Computed properties of Hg6TeS5 (P1)

Hg6TeS5 was derived from HgTe (P3221) by replacing 83.3% of the Te by S in an ordered pattern.

PBEsol: plane-wave DFT (VASP), gave the structure
HSE06: hybrid DFT (VASP), at the PBEsol geometry
PET-OMAD-S+D3(BJ): machine-learned potential, relaxed for itself

Computing times, on virtual CPUs of a shared Intel Xeon server
Method | k-points | One run
PBEsol (VASP) | 6×6×6 | 3.9 min on 6 CPUs
r2SCAN (VASP) | 6×6×6 | 7.1 min on 6 CPUs
HSE06 (VASP) | 3×3×3 | 7.5 min on 16 CPUs
PET-OMAD-S+D3(BJ) | n/a | under 1 s on 1 CPU
One run is the wall time to compute the 12-atom cell from scratch, at fixed geometry with those k-points, plus any analysis of its bands, orbitals and charges, which differs between methods.

Spin-orbit coupling is left out of the properties listed below, though the crystal holds Hg and Te. The formation energy's elemental references include the S8 molecule.

The crystal is triclinic (P1). Its primitive cell in POSCAR format:
Hg6TeS5
1.0
-4.2855 0.0267 -0.0182
-0.0447 7.2615 -0.0588
2.1251 -3.5707 -9.4811
S Te Hg
5 1 6
Direct
0.403 0.9203 0.8317
0.9308 0.4031 0.8411
0.8506 0.8184 0.159
0.3447 0.335 0.1685
0.5079 0.004 0.494
0.9844 0.5154 0.5008
0.358 0.6721 0.3277
0.8479 0.1457 0.3264
0.9694 0.9938 0.6695
0.5074 0.4812 0.6792
0.6561 0.3525 0.0064
0.1397 0.8586 0.9957

At 0 K, PET-OMAD-S+D3(BJ) finds no imaginary vibration in a supercell of 24 atoms. Its PBEsol energy of mixing from HgTe and HgS in the P3221 structure is +17 meV/atom.

Band gap (eV): PBEsol gives 0.78, HSE06 gives 1.51
Formation energy (eV/atom): PBEsol gives −0.138, PET-OMAD-S+D3(BJ) gives −0.214
Volume per atom (Å³): PBEsol gives 24.68, PET-OMAD-S+D3(BJ) gives 22.62
Bulk modulus (GPa): PET-OMAD-S+D3(BJ) gives 37

In PBEsol the gap is nearly direct in this ordered cell; the valence edge is mainly Te p and S p.